Magnetic moments of V5GaC2 (I4/mcm)

The starting structure is that of Mo5B2Si (I4/mcm), with Mo replaced by V, Si replaced by Ga, and B replaced by C.

VASP relaxed the atoms and the lattice in PBE, with PBE PAW potentials (C, V_pv, Ga_d), a 520 eV cutoff, Gaussian smearing of 0.1 eV and 6×6×6 k-points along the computed cell's own vectors. The spins are collinear and spin–orbit coupling is left out, so no moment has an orbital part. An atom's moment is the part within a sphere round it, so the atoms' moments needn't add up to the cell's.

Computing times, on virtual CPUs of a shared server
Method | k-points | Work | Runs | Total CPU time
PBE (VASP) | 6×6×6 | 1 cell of 16 atoms, relaxed | 5 | 3.8 h
A total includes any relaxation, mostly from another method's geometry, and further runs for band edges, spin states, other properties or references, whose cells and meshes can differ.

The PBE formation energy is against the pure elements, each relaxed by the same method, and has no fitted corrections. In a test on known compounds, such values lay typically 0.05 eV per atom from measured enthalpies, and over 0.18 in one case of ten. It doesn't show whether the crystal is stable against other compounds.

The crystal is tetragonal (I4/mcm). Its 16-atom cell in extended XYZ format, in Å:
16
Lattice="-2.8933 2.8933 5.3188 2.8933 -2.8933 5.3188 2.8933 2.8933 -5.3188" pbc="T T T"
C 2.031 -0.862 5.319
C 0.862 2.031 5.319
C 0.862 3.755 0
C 2.031 0.862 0
V 0 0 0
V 2.004 0.889 6.686
V 3.783 0.889 1.367
V 0.889 2.004 -1.367
V 2.004 0.889 3.951
V 3.783 0.889 -1.367
V -0.889 2.004 3.951
V -0.889 2.004 6.686
V 0 0 5.319
V 0.889 2.004 1.367
Ga 0 0 7.978
Ga 0 0 2.659

Spin moments in μB, in the same order of atoms:
PBE: 0.00 0.00 0.00 0.00 0.00 0.00 0.00 0.00 0.00 0.00 0.00 0.00 0.00 0.00 0.00 0.00

Net spin moment of the 16-atom cell: PBE gives 0.00 μB
Formation energy: PBE gives −0.382 eV/atom
Volume: PBE gives 11.13 Å³ per atom

In PBE the state given has no atom with a moment of 0.1 μB or more, and no gap or one of under 0.1 eV. Its spins started with sizes of 2.5 μB on V. The crystal was first relaxed from a start with parallel spins, and two other patterns of signs were then tried at that geometry. Both ended with much the same moments as the first. An order that wasn't tried may lie lower. The relaxation kept the symmetry of the atoms and their starting spins. Any distortions of under 0.02 Å were then averaged out.